Relaxed structures: MnB2

Films of MnB2 with (11-20) faces were cut to different thicknesses. Each has the bulk's composition, and bare surfaces. The in-plane lattice was held at the bulk's, and all atoms relaxed.

The (11-20) surface of MnB2 (P6/mmm), 4.5 Å film, spin-polarized, not the ground state, relaxed in PBE (GPAW):
9
Lattice="2.9425 0 0 0 5.1728 0 0 0 15.9845" pbc="T T F"
B 1.471 0.843 6.464
B 1.471 4.33 6.464
Mn 0 2.586 6.624
Mn 0 0 7.992
B 1.471 1.707 7.992
B 1.471 3.466 7.992
Mn 0 2.586 9.361
B 1.471 0.843 9.521
B 1.471 4.33 9.521

The (11-20) surface of MnB2 (P6/mmm), 6.0 Å film, spin-polarized, not the ground state, relaxed in PBE (GPAW):
12
Lattice="2.9425 0 0 0 5.1728 0 0 0 17.4767" pbc="T T F"
B 1.471 0.825 6.466
B 1.471 4.348 6.466
Mn 0 2.586 6.623
Mn 0 0 8.028
B 1.471 1.71 7.96
B 1.471 3.463 7.96
Mn 0 2.586 9.449
B 1.471 0.876 9.516
B 1.471 4.296 9.516
Mn 0 0 10.853
B 1.471 1.761 11.01
B 1.471 3.411 11.01

The (11-20) surface of MnB2 (P6/mmm), 7.5 Å film, spin-polarized, not the ground state, relaxed in PBE (GPAW):
15
Lattice="2.9425 0 0 0 5.1728 0 0 0 18.9689" pbc="T T F"
B 1.471 0.827 6.464
B 1.471 4.346 6.464
Mn 0 2.586 6.634
Mn 0 0 8.025
B 1.471 1.713 7.963
B 1.471 3.459 7.963
B 1.471 0.867 9.484
Mn 0 2.586 9.484
B 1.471 4.305 9.484
Mn 0 0 10.944
B 1.471 1.713 11.006
B 1.471 3.459 11.006
Mn 0 2.586 12.335
B 1.471 0.827 12.505
B 1.471 4.346 12.505
